HfZr3O8 (P1)

HfZr3O8 was built from HfO2 (Pbca) by relaxing it anew from a structure of space group P21/c, then replacing 75% of the Hf by Zr in an ordered pattern.

Method
Structure relaxed by PBEsol in the program VASP. Also run on that structure: the hybrid PBE0@PBE (GPAW) and r2SCAN (VASP). Relaxed separately: the machine-learned potential SevenNet-0.

Computing times, on virtual CPUs of a shared server
Method | k-points | One run
PBEsol (VASP) | 5×5×5 | not given
r2SCAN (VASP) | 5×5×5 | not given
PBE0@PBE (GPAW) | 3×3×3 | 3.5 min on 4 CPUs
SevenNet-0 | n/a | under 1 s on 1 CPU
One run is the wall time to compute the 12-atom cell from scratch, at fixed geometry with those k-points, plus any analysis of its bands, orbitals and charges, which differs between methods.

The PBE0@PBE k-mesh misses a band edge, which was reached by a step of 0.15 eV along the PBEsol bands.

Structure
The crystal is triclinic (P1). Its primitive cell in POSCAR format:
HfZr3O8
1.0
5.117 0.0034 0.0004
0.0034 5.201 -0.0028
-0.8797 -0.0035 5.2094
O Zr Hf
8 3 1
Direct
0.4475 0.7448 0.981
0.5508 0.2413 0.5179
0.5504 0.2576 0.0205
0.4461 0.7601 0.4784
0.0711 0.3345 0.3405
0.9325 0.8377 0.1608
0.9275 0.6604 0.6605
0.0721 0.1617 0.8429
0.2774 0.4571 0.7087
0.7227 0.9582 0.7907
0.7238 0.5437 0.2901
0.2781 0.043 0.208

Hf has 7 O at 2.04 to 2.22 Å; Zr has 7 O at 2.05 to 2.25 Å.

Properties
Property | Method and value
Band gap (eV) | PBEsol gives 3.63, PBE0@PBE gives 6.37, r2SCAN gives 4.20
Formation energy (eV/atom) | PBEsol gives −3.599, SevenNet-0 gives −3.431
Volume per atom (Å³) | PBEsol gives 11.55, SevenNet-0 gives 12.07
Bulk modulus (GPa) | SevenNet-0 gives 163
Harmonic-mean electron mass (m_e) | PBEsol gives 1.387, r2SCAN gives 1.458

In PBEsol the gap is indirect; the valence edge is mainly O p; the conduction edge is mainly Zr d.

Stability
At 0 K, SevenNet-0 finds no imaginary vibration at the zone centre.